Relaxed structures: Rh2Pt3

Films of Rh2Pt3 were cut with (001) or (101) faces. Each has the bulk's composition, and bare surfaces. Indices refer to the conventional cell of the ordered crystal (I4/mmm). On the cubic axes of the simpler crystal in which Rh and Pt aren't told apart, (001) is of the type {100} and (101) is of the type {551}. The in-plane lattice was held at the bulk's, and all atoms relaxed.

The (001) surface of Rh2Pt3 (I4/mmm), 9.7 Å film, relaxed in r2SCAN:
5
Lattice="2.7482 0 0 0 2.7482 0 0 0 20.6307" pbc="T T F"
Pt 1.374 1.374 6.531
Rh 0 0 8.389
Pt 1.374 1.374 10.315
Rh 0 0 12.242
Pt 1.374 1.374 14.099

The (001) surface of Rh2Pt3 (I4/mmm), 9.7 Å film, relaxed in PBEsol:
5
Lattice="2.7323 0 0 0 2.7323 0 0 0 20.6307" pbc="T T F"
Pt 1.366 1.366 6.551
Rh 0 0 8.398
Pt 1.366 1.366 10.315
Rh 0 0 12.232
Pt 1.366 1.366 14.08

The (101) surface of Rh2Pt3 (I4/mmm), 8.1 Å film, relaxed in r2SCAN:
15
Lattice="9.8978 -0.0007 0 -0.3813 2.7216 0 0 0 20.5823" pbc="T T F"
Rh 1.419 1.586 6.675
Pt 5.375 2.141 7.116
Pt 9.098 2.662 7.569
Pt 3.419 0.479 8.031
Rh 7.282 1.02 8.599
Rh 1.142 1.548 9.234
Pt 4.992 2.087 9.77
Pt 8.754 2.614 10.291
Pt 3 0.42 10.812
Rh 6.85 0.96 11.349
Rh 0.71 1.487 11.983
Pt 4.573 2.028 12.552
Pt 8.41 2.566 13.013
Pt 2.616 0.367 13.466
Rh 6.573 0.921 13.907

The (101) surface of Rh2Pt3 (I4/mmm), 8.1 Å film, relaxed in PBEsol:
15
Lattice="9.8452 0 0 -0.3791 2.7058 0 0 0 20.5823" pbc="T T F"
Rh 1.413 1.578 6.683
Pt 5.344 2.128 7.131
Pt 9.058 2.649 7.594
Pt 3.393 0.475 8.042
Rh 7.236 1.014 8.615
Rh 1.137 1.539 9.248
Pt 4.957 2.074 9.77
Pt 8.708 2.6 10.291
Pt 2.993 0.419 10.812
Rh 6.812 0.954 11.334
Rh 0.713 1.479 11.968
Pt 4.556 2.018 12.541
Pt 8.358 2.551 12.989
Pt 2.605 0.365 13.452
Rh 6.536 0.916 13.899
